Relaxed structures: AgCd2GaS4

In AgCd2GaS4, every Cd atom was replaced by Ca, Cu or Pb. Each began in the structure of AgCd2GaS4, and the atoms and the lattice relaxed within its symmetry.

AgCd2GaS4 (Pmn21), relaxed in r2SCAN (VASP):
{"group": "Pmn2_1", "cell": {"a": 8.178, "b": 6.932, "c": 6.638}, "sites": [["Ag", "2a", 0, 0.8404, 0.0009], ["Cd", "4b", 0.2471, 0.6763, 0.505], ["Ga", "2a", 0, 0.1774, 0.501], ["S", "2a", 0, 0.1791, 0.8449], ["S", "2a", 0, 0.8668, 0.3855], ["S", "4b", 0.2327, 0.3249, 0.3887]]}

AgCa2GaS4 (Pmn21), relaxed in PBEsol (GPAW):
{"group": "Pmn2_1", "cell": {"a": 8.322, "b": 7.26, "c": 6.673}, "sites": [["Ag", "2a", 0, 0.807, 0.9791], ["Ca", "4b", 0.2451, 0.7056, 0.5087], ["Ga", "2a", 0, 0.1817, 0.5032], ["S", "2a", 0, 0.1343, 0.8414], ["S", "2a", 0, 0.8978, 0.3532], ["S", "4b", 0.2296, 0.342, 0.4127]]}

AgCu2GaS4 (Pmn21), relaxed in PBEsol (GPAW):
{"group": "Pmn2_1", "cell": {"a": 7.545, "b": 6.397, "c": 6.295}, "sites": [["Ag", "2a", 0, 0.8391, 0.0136], ["Cu", "4b", 0.249, 0.3353, 0.0046], ["Ga", "2a", 0, 0.1727, 0.5032], ["S", "2a", 0, 0.193, 0.8706], ["S", "2a", 0, 0.825, 0.4], ["S", "4b", 0.242, 0.3426, 0.3615]]}

AgPb2GaS4 (Pmn21), unstable to distortion according to a learned potential, relaxed in PBEsol (GPAW):
{"group": "Pmn2_1", "cell": {"a": 8.007, "b": 8.568, "c": 6.153}, "sites": [["Ag", "2a", 0, 0.8497, 0.9913], ["Ga", "2a", 0, 0.1675, 0.5023], ["Pb", "4b", 0.2321, 0.6819, 0.4674], ["S", "2a", 0, 0.1391, 0.8795], ["S", "2a", 0, 0.9118, 0.3939], ["S", "4b", 0.2375, 0.3013, 0.409]]}

AgCu2GaS4 (Pmn21), held on the lattice of AgCd2GaS4, relaxed in r2SCAN (VASP):
{"group": "Pmn2_1", "cell": {"a": 8.179, "b": 6.932, "c": 6.638}, "sites": [["Ag", "2a", 0, 0.8426, 0.0079], ["Cu", "4b", 0.2497, 0.6623, 0.5011], ["Ga", "2a", 0, 0.1795, 0.5026], ["S", "2a", 0, 0.2002, 0.8636], ["S", "2a", 0, 0.841, 0.41], ["S", "4b", 0.2312, 0.3434, 0.3667]]}

AgCu2GaS4 (Pmn21), held on the lattice of AgCd2GaS4, relaxed in PBEsol (GPAW):
{"group": "Pmn2_1", "cell": {"a": 8.078, "b": 6.893, "c": 6.584}, "sites": [["Ag", "2a", 0, 0.8404, 0.0075], ["Cu", "4b", 0.2492, 0.6635, 0.5016], ["Ga", "2a", 0, 0.177, 0.5025], ["S", "2a", 0, 0.1948, 0.8705], ["S", "2a", 0, 0.8345, 0.4039], ["S", "4b", 0.2369, 0.3443, 0.366]]}
